Relaxed structures from a DFT study of Au on Y's site in Y2O3 (Ia-3)

They can include metastable forms and reference structures, such as a clean host or a free molecule. Learned potentials proposed many of the starting structures, and made any amorphous part.

A periodic cell (AuO48Y31, charge -2), relaxed in DD-RSH-CAM:
80
Lattice="0 0 -10.6087 0 10.6087 0 10.6087 0 0" pbc="T T T"
Y 5.294 5.314 -10.604
Y 2.696 8.317 -10.604
Y 5.288 10.607 -10.593
O 4.025 1.562 -9.847
O 6.784 3.917 -9.584
O 1.476 6.695 -9.577
O 9.102 9.219 -9.572
O 4.498 8.885 -9.464
O 9.555 1.49 -9.239
O 1.034 3.838 -9.235
O 6.396 6.742 -9.216
O 1.293 9.538 -9.192
O 6.716 1.034 -9.132
O 3.902 4.309 -9.127
O 9.233 6.341 -9.14
Y 5.253 2.603 -8.338
Y 10.59 7.944 -8.306
Y 8.302 0.005 -7.968
Y 2.283 5.317 -7.965
Y 7.594 5.297 -7.964
Y 10.607 2.654 -7.605
Y 5.293 7.979 -7.639
Au 2.556 9.603 -7.608
O 9.225 4.27 -6.779
O 3.899 6.353 -6.795
O 6.685 9.573 -6.815
O 1.245 1.199 -6.67
O 6.381 3.875 -6.708
O 0.986 6.748 -6.683
O 9.539 9.118 -6.697
O 4.42 1.708 -6.537
O 9.056 1.385 -6.363
O 1.489 3.969 -6.354
O 6.776 6.707 -6.359
O 3.919 9.161 -6.156
Y 5.303 0.085 -5.355
Y 2.653 2.289 -5.369
Y 0.018 0.019 -5.34
Y 7.932 3.018 -5.325
Y 5.287 5.3 -5.33
Y 10.595 5.292 -5.304
Y 2.616 7.581 -5.3
Y 7.931 8.325 -5.311
O 6.797 1.411 -4.251
O 3.808 3.944 -4.256
O 9.102 6.692 -4.257
O 1.464 9.216 -4.249
O 1.027 1.471 -3.884
O 9.54 3.817 -3.919
O 4.25 6.787 -3.927
O 6.351 9.144 -3.936
O 3.909 1.057 -3.807
O 6.675 4.276 -3.829
O 1.363 6.357 -3.817
O 9.215 9.56 -3.827
Y 5.288 2.658 -3.011
Y 10.591 7.976 -3.007
Y 2.288 0.012 -2.661
Y 7.599 0.008 -2.669
Y 3.006 5.309 -2.664
Y 8.294 5.306 -2.657
Y 10.607 2.65 -2.305
Y 5.298 7.979 -2.318
O 9.225 1.053 -1.495
O 1.37 4.272 -1.512
O 6.678 6.354 -1.491
O 3.906 9.563 -1.532
O 6.382 1.496 -1.419
O 4.261 3.864 -1.412
O 9.548 6.791 -1.392
O 1.032 9.136 -1.394
O 9.116 3.93 -1.051
O 3.806 6.69 -1.072
O 6.824 9.216 -1.103
O 1.464 1.398 -1.046
Y 10.601 0.018 -0.011
Y 7.934 2.298 -0.011
Y 2.675 3.009 -0.009
Y 0.004 5.309 -0.013
Y 7.939 7.609 -0.009

A periodic cell (AuO48Y31, charge +1, net moment 1 μB), relaxed in HSE06:
80
Lattice="0 0 -10.6087 0 10.6087 0 10.6087 0 0" pbc="T T T"
Y 5.287 5.324 -10.604
Y 7.955 7.622 -10.594
Y 2.66 8.343 -10.597
O 3.853 1.449 -9.735
O 6.775 3.938 -9.556
O 1.482 6.736 -9.557
O 9.182 9.241 -9.565
O 9.564 1.511 -9.244
O 1.012 3.857 -9.243
O 6.289 6.856 -9.229
O 6.701 1.06 -9.122
O 3.903 4.238 -9.127
O 9.206 6.366 -9.096
O 4.142 9.383 -9.049
O 1.461 9.657 -9.036
Y 5.312 2.655 -8.33
Y 0.005 7.948 -8.276
Au 2.867 0.046 -8.001
Y 8.329 0.003 -7.956
Y 2.294 5.306 -7.953
Y 7.585 5.319 -7.95
Y 10.595 2.68 -7.641
Y 5.275 7.98 -7.528
O 1.458 0.988 -6.922
O 4.136 1.264 -6.894
O 9.201 4.257 -6.809
O 3.909 6.308 -6.791
O 6.725 9.563 -6.796
O 6.299 3.753 -6.68
O 1.027 6.769 -6.679
O 9.576 9.112 -6.682
O 9.185 1.377 -6.353
O 1.475 3.883 -6.363
O 6.775 6.678 -6.341
O 3.965 9.058 -6.089
Y 2.658 2.275 -5.33
Y 7.959 2.981 -5.306
Y 5.292 5.287 -5.298
Y 10.598 5.293 -5.298
Y 2.648 7.569 -5.275
Y 7.969 8.292 -5.301
Y 5.318 10.546 -5.311
Y 0.017 10.557 -5.304
O 6.803 1.375 -4.258
O 3.801 3.888 -4.286
O 9.125 6.684 -4.252
O 1.489 9.215 -4.225
O 1.063 1.49 -3.982
O 3.933 1.046 -3.863
O 9.548 3.81 -3.934
O 4.265 6.742 -3.889
O 6.383 9.111 -3.909
O 6.68 4.247 -3.818
O 1.362 6.327 -3.793
O 9.252 9.571 -3.824
Y 5.304 2.645 -3.006
Y 0.005 7.949 -2.98
Y 2.33 0.002 -2.661
Y 7.625 0 -2.666
Y 3.001 5.302 -2.656
Y 8.288 5.31 -2.655
Y 10.602 2.665 -2.337
Y 5.31 7.946 -2.312
O 9.239 1.056 -1.492
O 1.354 4.283 -1.498
O 6.678 6.353 -1.476
O 3.948 9.565 -1.453
O 6.347 1.488 -1.373
O 4.244 3.828 -1.389
O 9.544 6.812 -1.371
O 1.068 9.128 -1.333
O 1.489 1.405 -1.082
O 9.118 3.937 -1.055
O 3.799 6.712 -1.015
O 6.808 9.232 -1.037
Y 0.006 0.056 -0.013
Y 7.963 2.329 -0.009
Y 2.584 3.072 -0.041
Y 10.584 5.339 -0.007
Y 5.374 10.601 -0.006

A periodic cell (AuO48Y31, charge +1, net moment 1 μB), relaxed in DD-RSH-CAM:
80
Lattice="0 0 -10.6087 0 10.6087 0 10.6087 0 0" pbc="T T T"
Y 5.283 5.323 -10.6
Y 7.958 7.611 -10.596
Y 2.656 8.354 -10.591
O 3.982 1.534 -9.909
O 1.476 6.744 -9.552
O 9.174 9.238 -9.561
O 6.771 3.937 -9.547
O 9.559 1.509 -9.242
O 1.002 3.872 -9.242
O 6.292 6.848 -9.226
O 6.71 1.062 -9.122
O 3.895 4.223 -9.13
O 9.201 6.366 -9.103
O 4.103 9.44 -9.039
O 1.427 9.648 -9.032
Y 5.334 2.664 -8.317
Y 10.606 7.947 -8.272
Au 2.797 0.033 -7.984
Y 8.335 0.001 -7.95
Y 2.287 5.307 -7.947
Y 7.584 5.327 -7.945
Y 10.585 2.682 -7.636
Y 5.277 7.987 -7.511
O 1.424 0.99 -6.909
O 4.095 1.246 -6.931
O 9.196 4.259 -6.8
O 3.902 6.303 -6.79
O 6.732 9.563 -6.794
O 6.306 3.759 -6.681
O 1.028 6.762 -6.681
O 9.574 9.117 -6.68
O 9.18 1.382 -6.353
O 1.467 3.877 -6.366
O 6.767 6.681 -6.341
O 4.05 8.989 -6.003
Y 2.653 2.267 -5.337
Y 7.961 2.986 -5.3
Y 5.287 5.283 -5.296
Y 10.599 5.297 -5.298
Y 2.655 7.563 -5.265
Y 7.971 8.294 -5.298
Y 5.317 10.543 -5.312
Y 0.012 10.558 -5.301
O 3.808 3.875 -4.288
O 6.802 1.383 -4.249
O 9.132 6.686 -4.247
O 1.488 9.216 -4.22
O 1.07 1.48 -3.972
O 3.931 1.047 -3.874
O 9.547 3.816 -3.929
O 4.264 6.717 -3.878
O 6.402 9.119 -3.902
O 6.681 4.242 -3.823
O 1.367 6.329 -3.796
O 9.256 9.568 -3.827
Y 5.302 2.639 -3.005
Y 0.009 7.949 -2.985
Y 2.333 0.005 -2.655
Y 7.629 0.001 -2.676
Y 3.007 5.305 -2.661
Y 8.287 5.309 -2.656
Y 10.595 2.664 -2.335
Y 5.312 7.937 -2.32
O 9.237 1.062 -1.486
O 1.345 4.294 -1.501
O 6.678 6.348 -1.47
O 6.355 1.466 -1.372
O 4.234 3.84 -1.397
O 9.542 6.808 -1.377
O 3.958 9.555 -1.444
O 1.075 9.141 -1.334
O 1.48 1.417 -1.07
O 9.119 3.935 -1.057
O 6.825 9.21 -1.052
O 3.807 6.718 -1.009
Y 2.552 3.117 -0.066
Y 10.602 0.052 -0.011
Y 7.96 2.328 -0.008
Y 10.575 5.349 -0.007
Y 5.428 10.55 -0.016
